Relaxed structures: Rb2SnI6

Biaxial strain was applied to Rb2SnI6 in the (001) plane. Positive strain is tensile. The atoms and the rest of the lattice relaxed, so that the only stress is the imposed one.

Rb2SnI6 (Fm-3m), -2.4% biaxial strain in the (001) plane, relaxed in PBE (VASP):
{"group": "I4/mmm", "cell": {"a": 8.198, "c": 12.197}, "sites": [["I", "4e", 0, 0, 0.2396], ["I", "8h", 0.2496, 0.2496, 0], ["Rb", "4d", 0, 0.5, 0.25], ["Sn", "2a", 0, 0, 0]]}

Rb2SnI6 (Fm-3m), -1.2% biaxial strain in the (001) plane, relaxed in PBE (VASP):
{"group": "I4/mmm", "cell": {"a": 8.299, "c": 12.045}, "sites": [["I", "4e", 0, 0, 0.2417], ["I", "8h", 0.2468, 0.2468, 0], ["Rb", "4d", 0, 0.5, 0.25], ["Sn", "2a", 0, 0, 0]]}

Rb2SnI6 (Fm-3m), +1.2% biaxial strain in the (001) plane, relaxed in PBE (VASP):
{"group": "I4/mmm", "cell": {"a": 8.501, "c": 11.703}, "sites": [["I", "4e", 0, 0, 0.2476], ["I", "8h", 0.242, 0.242, 0], ["Rb", "4d", 0, 0.5, 0.25], ["Sn", "2a", 0, 0, 0]]}

Rb2SnI6 (Fm-3m), +2.4% biaxial strain in the (001) plane, relaxed in PBE (VASP):
{"group": "I4/mmm", "cell": {"a": 8.601, "c": 11.52}, "sites": [["I", "4e", 0, 0, 0.251], ["I", "8h", 0.2396, 0.2396, 0], ["Rb", "4d", 0, 0.5, 0.25], ["Sn", "2a", 0, 0, 0]]}

Rb2SnI6 (Fm-3m), +2.4% biaxial strain in the (001) plane, other dimensions held, relaxed in PBE (VASP):
{"group": "I4/mmm", "cell": {"a": 8.601, "c": 11.879}, "sites": [["I", "4e", 0, 0, 0.2445], ["I", "8h", 0.2396, 0.2396, 0], ["Rb", "4d", 0, 0.5, 0.25], ["Sn", "2a", 0, 0, 0]]}
